Relaxed structures: BN

Shear strain was applied to BN between [11-20] and [1-100]. The strain is the decrease of the right angle between them, in hundredths of a radian. Only the atoms relaxed in the strained cells.

BN (P63/mmc), +1.5% shear strain between [11-20] and [1-100], relaxed in r2SCAN+rVV10 (our DFT code) (doubtful):
{"group": "P2_1/m", "cell": {"a": 2.484, "b": 6.525, "c": 2.501, "beta": 119.35}, "sites": [["B", "2e", 0.3334, 0.75, 0.6644], ["N", "2e", 0.3332, 0.25, 0.6707]]}

BN (P63/mmc), +1.5% shear strain between [11-20] and [1-100], relaxed in rVV10 (Quantum ESPRESSO):
{"group": "P2_1/m", "cell": {"a": 2.505, "b": 6.59, "c": 2.522, "beta": 119.35}, "sites": [["B", "2e", 0.3334, 0.75, 0.6652], ["N", "2e", 0.3333, 0.25, 0.6697]]}

BN (P63/mmc), +1.5% shear strain between [11-20] and [1-100], relaxed in LDA (our DFT code):
{"group": "P2_1/m", "cell": {"a": 2.473, "b": 6.493, "c": 2.489, "beta": 119.35}, "sites": [["B", "2e", 0.3334, 0.75, 0.6639], ["N", "2e", 0.3332, 0.25, 0.6714]]}

BN (P63/mmc), +3% shear strain between [11-20] and [1-100], relaxed in r2SCAN+rVV10 (our DFT code) (doubtful):
{"group": "P2_1/m", "cell": {"a": 2.468, "b": 6.525, "c": 2.501, "beta": 118.71}, "sites": [["B", "2e", 0.3337, 0.75, 0.6594], ["N", "2e", 0.3327, 0.25, 0.6773]]}

BN (P63/mmc), +3% shear strain between [11-20] and [1-100], relaxed in rVV10 (Quantum ESPRESSO):
{"group": "P2_1/m", "cell": {"a": 2.489, "b": 6.59, "c": 2.522, "beta": 118.71}, "sites": [["B", "2e", 0.3331, 0.75, 0.6602], ["N", "2e", 0.3334, 0.25, 0.6763]]}

BN (P63/mmc), +3% shear strain between [11-20] and [1-100], relaxed in LDA (our DFT code):
{"group": "P2_1/m", "cell": {"a": 2.457, "b": 6.493, "c": 2.489, "beta": 118.71}, "sites": [["B", "2e", 0.3342, 0.75, 0.6587], ["N", "2e", 0.3322, 0.25, 0.6784]]}

BN (P63/mmc), +4.5% shear strain between [11-20] and [1-100], relaxed in r2SCAN+rVV10 (our DFT code) (doubtful):
{"group": "P2_1/m", "cell": {"a": 2.452, "b": 6.525, "c": 2.501, "beta": 118.05}, "sites": [["B", "2e", 0.3343, 0.75, 0.6559], ["N", "2e", 0.3319, 0.25, 0.6824]]}

BN (P63/mmc), +4.5% shear strain between [11-20] and [1-100], relaxed in rVV10 (Quantum ESPRESSO):
{"group": "P2_1/m", "cell": {"a": 2.473, "b": 6.59, "c": 2.522, "beta": 118.05}, "sites": [["B", "2e", 0.3335, 0.75, 0.6568], ["N", "2e", 0.3327, 0.25, 0.6812]]}

BN (P63/mmc), +4.5% shear strain between [11-20] and [1-100], relaxed in LDA (our DFT code):
{"group": "P2_1/m", "cell": {"a": 2.441, "b": 6.493, "c": 2.49, "beta": 118.05}, "sites": [["B", "2e", 0.335, 0.75, 0.6554], ["N", "2e", 0.3312, 0.25, 0.6834]]}
